Relaxed structures: BaSnO3

One point defect at a time was put into BaSnO3: Sn vacancy; Ba vacancy. The perfect cell has 35 atoms. Its lattice was held, and the atoms relaxed.

A neutral Sn vacancy in BaSnO3 (Pm-3m), 35-atom cell, spin-polarized, relaxed in PBEsol (Quantum ESPRESSO):
{"group": "R-3", "cell": {"a": 15.445, "c": 7.15}, "sites": [["Ba", "3b", 0, 0, 0.5], ["Ba", "18f", 0.0454, 0.8203, 0.1593], ["O", "9d", 0, 0.5, 0.5], ["O", "18f", 0.0247, 0.4043, 0.8321], ["O", "18f", 0.0285, 0.9009, 0.8249], ["O", "18f", 0.0729, 0.2154, 0.4973], ["Sn", "18f", 0.0475, 0.8062, 0.6598]]}

A neutral Ba vacancy in BaSnO3 (Pm-3m), 35-atom cell, spin-polarized, relaxed in PBEsol (Quantum ESPRESSO):
{"group": "R-3", "cell": {"a": 15.445, "c": 7.15}, "sites": [["Ba", "18f", 0.0463, 0.8101, 0.6696], ["O", "9e", 0, 0.5, 0], ["O", "18f", 0.0243, 0.9012, 0.3457], ["O", "18f", 0.0248, 0.4038, 0.3282], ["O", "18f", 0.0753, 0.2247, 0.9988], ["Sn", "3b", 0, 0, 0.5], ["Sn", "18f", 0.0469, 0.8117, 0.1651]]}
